Monoclinic Mo3S4SeTe from first principles

The starting structure is that of MoS2 (R3m), with 1/6 of the S replaced by Se and 1/6 of the S replaced by Te in one ordered arrangement.

How was it computed?
We optimised the atoms and lattice with plane-wave r2SCAN+D3(BJ) in our DFT code, keeping the symmetry. We then ran the hybrid HSEsol (our DFT code) on the result. For comparison we relaxed it with PBE+D3(BJ) (our DFT code).

Computing times, on virtual CPUs of a shared Intel Xeon (Granite Rapids) server
Method | k-points | One run
r2SCAN+D3(BJ) (our DFT code) | 8×8×8 | 1.8 min on 8 CPUs
r2SCAN+D3(BJ) (VASP) | 8×8×8 | not given
PBE+D3(BJ) (our DFT code) | 8×8×8 | 84 s on 6 CPUs
r2SCAN+rVV10 (VASP) | 8×8×8 | not given
HSEsol (our DFT code) | 5×5×5 | 6.6 min on 4 CPUs
One run is the wall time to compute the 9-atom cell from scratch, at fixed geometry with those k-points, plus any analysis of its bands, orbitals and charges, which differs between methods.

Spin-orbit coupling is left out of the properties listed below, though the crystal holds Te. The formation energy's elemental references include the S8 molecule. In r2SCAN+D3(BJ), the conduction edge lies off the points of symmetry and was only roughly located, which at times puts the electron mass 10% or more off.

Where are the atoms?
{"space_group": "Cm (No. 8)", "abc_angstrom": [13.063, 3.252, 9.972], "angles": [90, 123.31, 90], "sites": [["S", "2a", 0.7866, 0, 0.7982], ["S", "2a", 0.1129, 0, 0.4701], ["S", "2a", 0.3229, 0, 0.4147], ["S", "2a", 0.6609, 0, 0.0952], ["Se", "2a", 0.4334, 0, 0.1365], ["Mo", "2a", 0.0007, 0, 0.0044], ["Mo", "2a", 0.3312, 0, 0.6605], ["Mo", "2a", 0.6631, 0, 0.3361], ["Te", "2a", 0.0243, 0, 0.7503]]}

What is known of its stability?
At 0 K, the machine-learned potential PET-OMat-S+D3(BJ) finds no imaginary vibration in a supercell of 72 atoms.

What does the calculation predict?
Property | r2SCAN+D3(BJ) | HSEsol | PBE+D3(BJ)
Band gap (eV) | 0.93 | 1.30 | 0.70
Formation energy (eV/atom) | −0.876 | n/a | −0.827
Volume per atom (Å³) | 19.67 | n/a | 18.92
Harmonic-mean electron mass (m_e) | 0.643 | n/a | 0.572

In r2SCAN+D3(BJ) the gap is indirect; the valence edge is mainly Mo d.